Relaxed structures: Ga

Films of Ga with (010) faces were cut to different thicknesses. Each has the bulk's composition, and bare surfaces. The in-plane lattice was held at the bulk's, and all atoms relaxed.

The (010) surface of Ga (Cmce), 7.8 Å film, relaxed in PBE (GPAW):
8
Lattice="4.6038 0 0 0 4.5872 0 0 0 18.348" pbc="T T F"
Ga 0.393 0 6.361
Ga 1.909 2.294 6.361
Ga 2.726 0 7.94
Ga 4.179 2.294 7.94
Ga 1.877 0 10.408
Ga 0.425 2.294 10.408
Ga 4.211 0 11.987
Ga 2.695 2.294 11.987

The (010) surface of Ga (Cmce), 11.7 Å film, relaxed in PBE (GPAW):
12
Lattice="4.6038 0 0 0 4.5872 0 0 0 22.2382" pbc="T T F"
Ga 0.394 0 6.292
Ga 1.908 2.294 6.292
Ga 2.713 0 7.877
Ga 4.193 2.294 7.877
Ga 1.906 0 10.347
Ga 0.396 2.294 10.347
Ga 4.208 0 11.891
Ga 2.697 2.294 11.891
Ga 0.411 0 14.361
Ga 1.891 2.294 14.361
Ga 2.695 0 15.946
Ga 4.21 2.294 15.946

The (010) surface of Ga (Cmce), 15.6 Å film, relaxed in PBE (GPAW) (doubtful: the k-mesh, or the interpolation on it, may be too coarse):
16
Lattice="4.6038 0 0 0 4.5872 0 0 0 26.1284" pbc="T T F"
Ga 0.375 0 6.157
Ga 1.926 2.294 6.157
Ga 2.698 0 7.825
Ga 4.208 2.294 7.825
Ga 1.929 0 10.297
Ga 0.373 2.294 10.297
Ga 4.239 0 11.826
Ga 2.666 2.294 11.826
Ga 0.365 0 14.302
Ga 1.937 2.294 14.302
Ga 2.675 0 15.831
Ga 4.231 2.294 15.831
Ga 1.906 0 18.304
Ga 0.396 2.294 18.304
Ga 4.228 0 19.972
Ga 2.677 2.294 19.972
